Relaxed structures: MnCoSi2

In MnCoSi2, a fraction x of the Co atoms was replaced by Ir. Every composition used one cell of 12 atoms with 3 of these sites, and the atoms and the lattice relaxed.

MnCoSi2 (C2/m), relaxed in r2SCAN (our DFT code):
{"group": "C2/m", "cell": {"a": 5.442, "b": 5.441, "c": 2.792, "beta": 90.05}, "sites": [["Co", "2b", 0, 0.5, 0], ["Mn", "2a", 0, 0, 0], ["Si", "4f", 0.25, 0.25, 0.5]]}

MnCoSi2 (C2/m), relaxed in PBEsol (our DFT code):
{"group": "C2/m", "cell": {"a": 5.448, "b": 5.447, "c": 2.797, "beta": 90.03}, "sites": [["Co", "2b", 0, 0.5, 0], ["Mn", "2a", 0, 0, 0], ["Si", "4f", 0.25, 0.25, 0.5]]}

MnCoSi2 (C2/m), relaxed in BEEF-vdW (VASP):
{"group": "C2/m", "cell": {"a": 5.503, "b": 5.501, "c": 2.826, "beta": 90.02}, "sites": [["Co", "2b", 0, 0.5, 0], ["Mn", "2a", 0, 0, 0], ["Si", "4f", 0.25, 0.25, 0.5]]}

MnCoSi2 (C2/m), relaxed in HSE06 (our DFT code):
{"group": "C2/m", "cell": {"a": 5.413, "b": 5.41, "c": 2.776, "beta": 90.12}, "sites": [["Co", "2b", 0, 0.5, 0], ["Mn", "2a", 0, 0, 0], ["Si", "4f", 0.25, 0.25, 0.5]]}

Mn3Co2IrSi6 (C2/m), relaxed in PBEsol (our DFT code):
{"group": "C2/m", "cell": {"a": 7.974, "b": 5.551, "c": 6.202, "beta": 107.37}, "sites": [["Co", "4i", 0.172, 0.5, 0.1743], ["Ir", "2c", 0, 0, 0.5], ["Mn", "2d", 0, 0.5, 0.5], ["Mn", "4i", 0.1674, 0, 0.1628], ["Si", "4f", 0.25, 0.25, 0.5], ["Si", "8j", 0.0833, 0.2611, 0.8437]]}

Mn3Co2IrSi6 (C2/m), relaxed in BEEF-vdW (VASP):
{"group": "C2/m", "cell": {"a": 8.056, "b": 5.602, "c": 6.26, "beta": 107.32}, "sites": [["Co", "4i", 0.1719, 0.5, 0.1744], ["Ir", "2c", 0, 0, 0.5], ["Mn", "2d", 0, 0.5, 0.5], ["Mn", "4i", 0.1676, 0, 0.1627], ["Si", "4f", 0.25, 0.25, 0.5], ["Si", "8j", 0.0831, 0.2613, 0.8437]]}

Mn3Co2IrSi6 (C2/m), relaxed in HSE06 (our DFT code):
{"group": "C2/m", "cell": {"a": 8.021, "b": 5.532, "c": 6.117, "beta": 108.13}, "sites": [["Co", "4i", 0.1685, 0.5, 0.1712], ["Ir", "2c", 0, 0, 0.5], ["Mn", "2d", 0, 0.5, 0.5], ["Mn", "4i", 0.168, 0, 0.1627], ["Si", "4f", 0.25, 0.25, 0.5], ["Si", "8j", 0.0842, 0.2604, 0.8428]]}

Mn3CoIr2Si6 (C2/m), relaxed in PBEsol (our DFT code):
{"group": "C2/m", "cell": {"a": 8.073, "b": 5.632, "c": 6.301, "beta": 107.43}, "sites": [["Co", "2b", 0, 0.5, 0], ["Ir", "4i", 0.1651, 0, 0.6608], ["Mn", "2a", 0, 0, 0], ["Mn", "4i", 0.166, 0.5, 0.672], ["Si", "4e", 0.25, 0.25, 0], ["Si", "8j", 0.0801, 0.2592, 0.3219]]}

Mn3CoIr2Si6 (C2/m), relaxed in BEEF-vdW (VASP):
{"group": "C2/m", "cell": {"a": 8.159, "b": 5.685, "c": 6.358, "beta": 107.39}, "sites": [["Co", "2b", 0, 0.5, 0], ["Ir", "4i", 0.1655, 0, 0.6604], ["Mn", "2a", 0, 0, 0], ["Mn", "4i", 0.1659, 0.5, 0.6726], ["Si", "4e", 0.25, 0.25, 0], ["Si", "8j", 0.08, 0.2593, 0.322]]}

MnIrSi2 (C2/m), relaxed in r2SCAN (our DFT code):
{"group": "C2/m", "cell": {"a": 5.72, "b": 5.721, "c": 2.896, "beta": 90.07}, "sites": [["Ir", "2b", 0, 0.5, 0], ["Mn", "2a", 0, 0, 0], ["Si", "4f", 0.25, 0.25, 0.5]]}

MnIrSi2 (C2/m), relaxed in PBEsol (our DFT code):
{"group": "C2/m", "cell": {"a": 5.717, "b": 5.719, "c": 2.898, "beta": 90.02}, "sites": [["Ir", "2b", 0, 0.5, 0], ["Mn", "2a", 0, 0, 0], ["Si", "4f", 0.25, 0.25, 0.5]]}

MnIrSi2 (C2/m), relaxed in BEEF-vdW (VASP):
{"group": "C2/m", "cell": {"a": 5.772, "b": 5.771, "c": 2.929, "beta": 90.11}, "sites": [["Ir", "2b", 0, 0.5, 0], ["Mn", "2a", 0, 0, 0], ["Si", "4f", 0.25, 0.25, 0.5]]}
